Relaxed structures: Mg2HgZn2Se5

One point defect at a time was put into Mg2HgZn2Se5: Zn vacancy (site 1 of 2); Se vacancy (next to 3 Hg and 1 Mg); O interstitial. The perfect cell has 30 atoms. Its lattice was held, and the atoms relaxed.

Mg2HgZn2Se5 (Cm), relaxed in r2SCAN:
{"group": "Cm", "cell": {"a": 7.181, "b": 4.146, "c": 17.247, "beta": 97.98}, "sites": [["Hg", "2a", 0.4966, 0.5, 0.9892], ["Mg", "2a", 0.3027, 0.5, 0.4079], ["Mg", "2a", 0.4012, 0, 0.2047], ["Se", "2a", 0.0491, 0.5, 0.6475], ["Se", "2a", 0.1534, 0, 0.4597], ["Se", "2a", 0.2522, 0.5, 0.2575], ["Se", "2a", 0.3517, 0, 0.0545], ["Se", "2a", 0.4449, 0.5, 0.8346], ["Zn", "2a", 0.0971, 0.5, 0.7913], ["Zn", "2a", 0.201, 0, 0.6032]]}

Mg2HgZn2Se5 (Cm), relaxed in PBEsol:
{"group": "Cm", "cell": {"a": 7.149, "b": 4.127, "c": 17.167, "beta": 97.98}, "sites": [["Hg", "2a", 0.0036, 0, 0.0113], ["Mg", "2a", 0.0991, 0.5, 0.7964], ["Mg", "2a", 0.197, 0, 0.5919], ["Se", "2a", 0.0551, 0, 0.1654], ["Se", "2a", 0.1489, 0.5, 0.9472], ["Se", "2a", 0.2479, 0, 0.7427], ["Se", "2a", 0.3461, 0.5, 0.5391], ["Se", "2a", 0.4508, 0, 0.352], ["Zn", "2a", 0.2987, 0.5, 0.3957], ["Zn", "2a", 0.4027, 0, 0.2082]]}

Mg2HgZn2Se5 (Cm), relaxed in r2SCAN+D4:
{"group": "Cm", "cell": {"a": 7.153, "b": 4.13, "c": 17.191, "beta": 97.97}, "sites": [["Hg", "2a", 0.0035, 0, 0.0111], ["Mg", "2a", 0.0988, 0.5, 0.7953], ["Mg", "2a", 0.1973, 0, 0.5921], ["Se", "2a", 0.0552, 0, 0.1656], ["Se", "2a", 0.1483, 0.5, 0.9454], ["Se", "2a", 0.2479, 0, 0.7424], ["Se", "2a", 0.3466, 0.5, 0.5402], ["Se", "2a", 0.4509, 0, 0.3525], ["Zn", "2a", 0.2989, 0.5, 0.3966], ["Zn", "2a", 0.4029, 0, 0.2087]]}

A neutral Zn vacancy (site 1 of 2) in Mg2HgZn2Se5 (Cm), 30-atom cell, spin-polarized, relaxed in r2SCAN:
29
Lattice="-6.2191 3.5906 0 6.2191 3.5906 0 -2.073 -1.1969 -17.0797" pbc="T T T"
Hg -4.146 2.395 -16.852
Hg 0.001 2.393 -16.852
Hg 4.148 2.395 -16.861
Se -4.156 2.399 -14.236
Se 0 2.382 -14.236
Se 4.157 2.4 -14.242
Zn -2.077 1.198 -13.433
Zn 2.078 1.2 -13.437
Zn -0.001 4.783 -13.433
Se -2.153 1.242 -11.029
Se 2.164 1.249 -11.033
Se -0.001 4.696 -11.029
Zn -2.07 3.588 -10.272
Zn 2.072 3.595 -10.272
Se 0.001 0 -8.005
Se -2.073 3.591 -7.823
Se 2.073 3.59 -7.823
Mg -0.001 2.33 -7.036
Mg -4.201 2.425 -7.036
Mg 4.201 2.426 -7.036
Se -4.154 2.395 -4.419
Se -0.003 2.386 -4.419
Se 4.149 2.395 -4.419
Mg 2.073 1.197 -3.55
Mg -2.078 1.196 -3.547
Mg -0.003 4.784 -3.547
Se -2.075 1.199 -0.934
Se 2.076 1.198 -0.937
Se 0.001 4.785 -0.934

A neutral Zn vacancy (site 1 of 2) in Mg2HgZn2Se5 (Cm), 30-atom cell, spin-polarized, relaxed in PBEsol (doubtful):
29
Lattice="-6.1909 3.5743 0 6.1909 3.5743 0 -2.0636 -1.1914 -17.0013" pbc="T T T"
Hg -4.124 2.383 -16.756
Hg 0.002 2.385 -16.756
Hg 4.124 2.381 -16.757
Se -4.14 2.386 -14.157
Se -0.004 2.37 -14.157
Se 4.133 2.386 -14.158
Zn -2.076 1.195 -13.346
Zn 2.067 1.194 -13.345
Zn -0.003 4.753 -13.346
Se -2.08 1.197 -10.953
Se 2.085 1.204 -10.951
Se -0.004 4.749 -10.953
Zn -2.063 3.57 -10.288
Zn 2.06 3.577 -10.288
Se 0.009 0.005 -8.058
Se -2.057 3.576 -7.826
Se 2.069 3.579 -7.826
Mg 0.006 2.306 -7.033
Mg -4.19 2.427 -7.033
Mg 4.202 2.426 -7.04
Se -4.136 2.386 -4.406
Se -0.002 2.374 -4.406
Se 4.13 2.384 -4.411
Mg -2.069 1.19 -3.521
Mg 2.065 1.192 -3.517
Mg -0.004 4.762 -3.521
Se -2.064 1.193 -0.899
Se 2.063 1.191 -0.892
Se 0.001 4.764 -0.899

A neutral Zn vacancy (site 1 of 2) in Mg2HgZn2Se5 (Cm), 30-atom cell, spin-polarized, relaxed in r2SCAN+D4:
29
Lattice="-6.1947 3.5765 0 6.1947 3.5765 0 -2.0649 -1.1922 -17.0253" pbc="T T T"
Hg -4.129 2.386 -16.79
Hg 0.001 2.384 -16.79
Hg 4.13 2.385 -16.801
Se -4.138 2.388 -14.184
Se -0.001 2.376 -14.184
Se 4.138 2.389 -14.191
Zn -2.067 1.191 -13.381
Zn 2.068 1.194 -13.384
Zn -0.002 4.767 -13.381
Se -2.122 1.224 -10.982
Se 2.132 1.231 -10.986
Se -0.001 4.703 -10.982
Zn -2.062 3.574 -10.246
Zn 2.064 3.58 -10.246
Se 0.001 0.001 -8.014
Se -2.065 3.577 -7.8
Se 2.065 3.577 -7.8
Mg 0 2.316 -7.021
Mg -4.189 2.418 -7.021
Mg 4.19 2.419 -7.021
Se -4.139 2.387 -4.411
Se -0.003 2.375 -4.411
Se 4.134 2.387 -4.412
Mg -2.071 1.192 -3.539
Mg 2.066 1.193 -3.54
Mg -0.003 4.763 -3.539
Se -2.067 1.195 -0.934
Se 2.068 1.194 -0.935
Se 0.001 4.765 -0.934

A neutral Se vacancy (next to 3 Hg and 1 Mg) in Mg2HgZn2Se5 (Cm), 30-atom cell, relaxed in r2SCAN:
29
Lattice="-6.2191 3.5906 0 6.2191 3.5906 0 -2.073 -1.1969 -17.0797" pbc="T T T"
Se -4.125 2.406 -14.349
Se -0.018 2.405 -14.349
Se -2.072 5.963 -14.349
Zn -2.072 1.207 -13.588
Zn -4.137 4.784 -13.588
Zn -0.008 4.783 -13.591
Se -2.073 1.188 -11.085
Se 2.065 1.202 -11.085
Se 0.007 4.792 -11.09
Zn -6.219 3.589 -10.318
Zn -2.072 3.591 -10.338
Zn 2.072 3.592 -10.318
Se -6.217 3.582 -7.817
Se -2.063 3.597 -7.832
Se 2.067 3.596 -7.817
Mg -4.13 2.403 -6.931
Mg -0.001 2.382 -6.93
Mg 4.136 2.399 -6.93
Se -4.118 2.41 -4.299
Se -0.002 2.36 -4.299
Se 4.116 2.409 -4.299
Mg -0.001 4.787 -3.658
Mg -2.075 1.196 -3.278
Mg 2.071 1.196 -3.278
Se -2.074 1.196 -0.727
Se 2.072 1.196 -0.727
Hg -1.528 3.905 0.001
Hg 1.524 3.906 0.001
Hg -0.002 6.548 0.001

A neutral Se vacancy (next to 3 Hg and 1 Mg) in Mg2HgZn2Se5 (Cm), 30-atom cell, relaxed in PBEsol:
29
Lattice="-6.1909 3.5743 0 6.1909 3.5743 0 -2.0636 -1.1914 -17.0013" pbc="T T T"
Se -4.103 2.397 -14.308
Se -0.022 2.397 -14.31
Se -2.062 5.931 -14.31
Zn -2.062 1.199 -13.546
Zn -4.12 4.764 -13.546
Zn -0.006 4.762 -13.545
Se -2.063 1.181 -11.06
Se 2.055 1.197 -11.06
Se 0.009 4.771 -11.06
Zn 0.001 0 -10.285
Zn -2.064 3.574 -10.31
Zn 2.064 3.575 -10.285
Se 0.003 0.001 -7.803
Se -2.059 3.577 -7.822
Se 2.066 3.576 -7.803
Mg -4.119 2.387 -6.886
Mg 0 2.385 -6.885
Mg -2.062 5.956 -6.885
Se -4.115 2.39 -4.258
Se -0.003 2.367 -4.258
Se 4.112 2.389 -4.258
Mg -0.001 4.765 -3.464
Mg -2.065 1.19 -3.251
Mg 2.062 1.191 -3.251
Se -2.065 1.189 -0.693
Se 2.061 1.191 -0.693
Hg -1.533 3.881 -0.01
Hg 1.521 3.886 -0.012
Hg -0.002 6.523 -0.012

A neutral Se vacancy (next to 3 Hg and 1 Mg) in Mg2HgZn2Se5 (Cm), 30-atom cell, relaxed in r2SCAN+D4:
29
Lattice="-6.1947 3.5765 0 6.1947 3.5765 0 -2.0649 -1.1922 -17.0253" pbc="T T T"
Se -4.109 2.396 -14.314
Se -0.018 2.396 -14.314
Se -2.064 5.939 -14.314
Zn -2.064 1.201 -13.553
Zn -4.122 4.765 -13.553
Zn -0.006 4.765 -13.554
Se -2.065 1.183 -11.057
Se 2.057 1.197 -11.057
Se 0.007 4.773 -11.06
Zn -6.195 3.575 -10.288
Zn -2.064 3.577 -10.309
Zn 2.064 3.577 -10.288
Se -6.193 3.571 -7.793
Se -2.057 3.581 -7.809
Se 2.061 3.58 -7.793
Mg -4.117 2.392 -6.901
Mg -0.001 2.377 -6.9
Mg 4.123 2.387 -6.9
Se -4.108 2.397 -4.276
Se -0.002 2.356 -4.276
Se 4.104 2.396 -4.276
Mg -0.001 4.768 -3.588
Mg -2.067 1.191 -3.265
Mg 2.063 1.191 -3.265
Se -2.065 1.192 -0.719
Se 2.064 1.192 -0.719
Hg -1.517 3.893 -0.01
Hg 1.516 3.893 -0.01
Hg -0.001 6.52 -0.01

A neutral O interstitial in Mg2HgZn2Se5 (Cm), 30-atom cell, relaxed in r2SCAN:
31
Lattice="-6.2191 3.5906 0 6.2191 3.5906 0 -2.073 -1.1969 -17.0797" pbc="T T T"
Hg 0.345 2.581 -16.734
Hg -2.064 5.588 -16.717
Se -4.203 2.427 -14.41
Se 4.066 2.402 -14.16
Se -0.049 2.459 -14.172
Zn -2.188 1.264 -13.576
Zn 1.999 1.155 -13.511
Zn 0.005 4.866 -13.507
Se -2.106 1.22 -11.126
Se 2.026 1.206 -11.083
Se -0.022 4.816 -11.077
Zn -2.112 3.61 -10.382
Zn 2.056 3.612 -10.366
Zn -0.042 0.017 -10.347
Se -2.112 3.613 -7.953
Se -0.016 0.005 -7.915
Se 2.073 3.597 -7.931
Mg -4.155 2.393 -7.056
Mg -0.034 2.421 -7.13
Mg 4.14 2.399 -7.044
Se -0.043 2.426 -4.611
Se -4.096 2.377 -4.503
Se -2.033 5.955 -4.493
Mg 2.03 1.222 -3.743
Mg -2.024 1.164 -3.643
Mg 0.058 4.772 -3.641
O 1.567 1.47 -1.956
Se -1.811 1.029 -1.06
Se 0.269 4.649 -1.058
Se -4.143 4.781 -0.328
Hg -1.891 3.48 -0.171

A neutral O interstitial in Mg2HgZn2Se5 (Cm), 30-atom cell, relaxed in PBEsol:
31
Lattice="-6.1909 3.5743 0 6.1909 3.5743 0 -2.0636 -1.1914 -17.0013" pbc="T T T"
Hg 0.32 2.562 -16.655
Hg -2.057 5.587 -16.632
Se -4.19 2.419 -14.353
Se -0.051 2.449 -14.103
Se 4.046 2.392 -14.085
Zn 1.985 1.154 -13.458
Zn -2.177 1.259 -13.525
Zn 0.001 4.845 -13.453
Se -2.096 1.215 -11.086
Se 2.015 1.199 -11.041
Se -0.02 4.792 -11.034
Zn -2.102 3.595 -10.353
Zn -0.044 0.016 -10.315
Zn 2.05 3.594 -10.337
Se -0.011 -0.001 -7.897
Se -2.105 3.598 -7.937
Se 2.072 3.577 -7.914
Mg -0.033 2.41 -7.118
Mg -4.132 2.376 -7.021
Mg 4.127 2.385 -7.006
Se -0.027 2.409 -4.604
Se -4.052 2.35 -4.473
Se -1.998 5.916 -4.459
Mg 2.037 1.207 -3.724
Mg -1.983 1.15 -3.599
Mg 0.084 4.731 -3.597
O 1.493 1.497 -1.955
Se -1.806 1.035 -1.016
Se 0.254 4.629 -1.014
Se 2.047 1.197 -0.335
Hg -1.901 3.473 -0.135

A neutral O interstitial in Mg2HgZn2Se5 (Cm), 30-atom cell, relaxed in r2SCAN+D4:
31
Lattice="-6.1947 3.5765 0 6.1947 3.5765 0 -2.0649 -1.1922 -17.0253" pbc="T T T"
Hg 0.443 2.562 -16.651
Hg -1.997 5.487 -16.637
Se -4.207 2.43 -14.394
Se 4.034 2.4 -14.111
Se -0.064 2.46 -14.123
Zn -2.205 1.274 -13.553
Zn 1.974 1.148 -13.468
Zn 0 4.865 -13.464
Se -2.11 1.222 -11.104
Se 2.006 1.207 -11.047
Se -0.032 4.803 -11.042
Zn -2.114 3.6 -10.355
Zn -0.057 0.025 -10.317
Zn 2.038 3.605 -10.336
Se -0.03 0.01 -7.89
Se -2.114 3.603 -7.931
Se 2.055 3.591 -7.905
Mg -0.044 2.417 -7.104
Mg -4.15 2.393 -7.029
Mg 4.11 2.392 -7.017
Se -0.058 2.425 -4.59
Se -4.091 2.381 -4.482
Se -2.043 5.931 -4.472
Mg 2.001 1.228 -3.708
Mg -2.033 1.161 -3.627
Mg 0.047 4.765 -3.624
O 1.543 1.48 -1.92
Se -1.732 0.988 -1.065
Se 0.338 4.588 -1.062
Hg -1.861 3.455 -0.25
Se -4.1 4.749 -0.31
